Relaxed structures: Pt3Ni4

In Pt3Ni4, the spins of the Ni atoms were started parallel, alternating in sign from one plane of Ni to the next, or absent. The atoms, the lattice and the sizes of the moments relaxed in each state.

Pt3Ni4 (Cm), spins alternating (010) planes, relaxed in PBE (VASP):
{"group": "Cm", "cell": {"a": 8.349, "b": 3.744, "c": 5.884, "beta": 98.05}, "sites": [["Ni", "2a", 0.0037, 0, 0.9972], ["Ni", "2a", 0.0682, 0.5, 0.7172], ["Ni", "2a", 0.1422, 0, 0.4342], ["Ni", "2a", 0.2848, 0, 0.8525], ["Pt", "2a", 0.2141, 0.5, 0.125], ["Pt", "2a", 0.3533, 0.5, 0.5869], ["Pt", "2a", 0.4337, 0, 0.2871]]}

Pt3Ni4 (Cm), no spin, relaxed in PBE (VASP):
{"group": "Cm", "cell": {"a": 8.35, "b": 3.74, "c": 5.884, "beta": 98.1}, "sites": [["Ni", "2a", 0.2149, 0.5, 0.1472], ["Ni", "2a", 0.358, 0.5, 0.566], ["Ni", "2a", 0.4313, 0, 0.2826], ["Ni", "2a", 0.4969, 0.5, 0.0034], ["Pt", "2a", 0.066, 0.5, 0.7127], ["Pt", "2a", 0.147, 0, 0.4133], ["Pt", "2a", 0.2859, 0, 0.8748]]}
